Computed properties of Ba3Bi2O8 (R-3m)

Ba3Bi2O8 was derived from Ba3As2O8 (R-3m) by replacing As by Bi.

Method
The geometry is from r2SCAN (our DFT code, 500 eV cutoff) under symmetry constraints. Single-point runs followed with the hybrid HSE06 (our DFT code). Values from PBEsol (our DFT code) follow a separate relaxation.

Computing times, on virtual CPUs of a shared AMD EPYC server
Method | k-points | One run
r2SCAN (our DFT code) | 6×6×6 | 67 s on 1 CPU
PBEsol (our DFT code) | 6×6×6 | 46 s on 1 CPU
r2SCAN+D3(BJ) (our DFT code) | 6×6×6 | 48 s on 1 CPU
HSE06 (our DFT code) | 3×3×3 | 51 s on 1 CPU
DSH+SOC (our DFT code) | 3×3×3 | 3.7 min on 4 CPUs
HSE06+BSE (VASP) | 5×5×5 | not given
One run is the wall time to compute the 13-atom cell from scratch, at fixed geometry with those k-points, plus any analysis of its bands, orbitals and charges, which differs between methods. One run of DSH+SOC (our DFT code) leaves out the run for its permittivity. The time of a method with +BSE in its name includes its semilocal bands and screening, but not the run whose gap it borrows.

A machine-learned potential finds that this structure, once disturbed, distorts and gains at least 16 meV per atom. Spin-orbit coupling is left out of the properties listed below, though the crystal holds Bi.

Structure
data_Ba3Bi2O8
_symmetry_space_group_name_H-M 'R-3m'
_symmetry_Int_Tables_number 166
_cell_length_a 6.214
_cell_length_b 6.214
_cell_length_c 21.664
_cell_angle_alpha 90
_cell_angle_beta 90
_cell_angle_gamma 120
loop_
_atom_site_label
_atom_site_fract_x
_atom_site_fract_y
_atom_site_fract_z
O1 0 0 0.3144
O2 0.1579 0.3158 0.1024
Bi1 0 0 0.406
Ba1 0 0 0
Ba2 0 0 0.199

Properties
Band gap (eV): r2SCAN gives 1.90, HSE06 gives 2.93, PBEsol gives 1.31
Formation energy (eV/atom): r2SCAN gives −1.917, PBEsol gives −1.794
Volume per atom (Å³): r2SCAN gives 18.58, PBEsol gives 18.19
Bulk modulus (GPa): PBEsol gives 67

In r2SCAN the gap is direct; the valence edge is mainly O p; the conduction edge is mainly O p and Bi s. The hybrid DSH+SOC in our DFT code disagrees on the band gap, giving 4.34 eV. Excitons were added by the Bethe-Salpeter equation (HSE06+BSE, in VASP), on r2SCAN bands moved rigidly to the gap of HSE06. In tests, such excitons' binding energies lay 10 to 90% above those of published calculations. The ions are held still. In a polar crystal their screening weakens the real binding, at times severalfold if it is well under 1 eV. HSE06's gap is often 1 to 3 eV too narrow in a wide-gap crystal, and about 1 eV in a thin film, which puts the excitons too low by as much, and an index up to 15% too high. In HSE06+BSE, the lowest direct exciton's binding energy is 0.71 eV and the lowest bright exciton's energy is 2.42 eV. The binding energy counts from the smallest direct gap, and that exciton is dark or weak.

Stability
At 0 K, r2SCAN finds it unstable, with imaginary vibration at the zone centre (down to 83i cm⁻¹).